Relaxed structures: InS

A uniaxial stress strained a sheet of InS in its plane, at right angles to a shortest lattice vector. Positive strain is tensile. The atoms and the rest of the lattice relaxed, so that the only stress is the imposed one.

A sheet of InS, +0.8% uniaxial strain in its plane, at right angles to a shortest lattice vector, relaxed in PBEsol (VASP):
4
Lattice="0 3.8333 0 -3.3541 -1.9166 0 0 0 18.1384" pbc="T T F"
S -1.114 1.917 6.497
In -2.24 0 7.68
In -2.24 0 10.458
S -1.114 1.917 11.642

A sheet of InS, +1.6% uniaxial strain in its plane, at right angles to a shortest lattice vector, relaxed in PBEsol (VASP):
4
Lattice="0 3.8251 0 -3.3807 -1.9125 0 0 0 18.1384" pbc="T T F"
S -1.119 1.913 6.503
In -2.262 0 7.68
In -2.262 0 10.459
S -1.119 1.913 11.635

A sheet of InS, +3.2% uniaxial strain in its plane, at right angles to a shortest lattice vector, relaxed in PBEsol (VASP):
4
Lattice="0 3.8098 0 -3.4339 -1.9049 0 0 0 18.1384" pbc="T T F"
S -1.129 1.905 6.516
In -2.305 0 7.679
In -2.305 0 10.459
S -1.129 1.905 11.622

A sheet of InS, +3.2% uniaxial strain in its plane, at right angles to a shortest lattice vector, other dimensions held, relaxed in PBEsol (VASP):
4
Lattice="0 3.8422 0 -3.4339 -1.9211 0 0 0 18.1384" pbc="T T F"
S -1.132 1.921 6.525
In -2.301 0 7.679
In -2.301 0 10.46
S -1.132 1.921 11.613
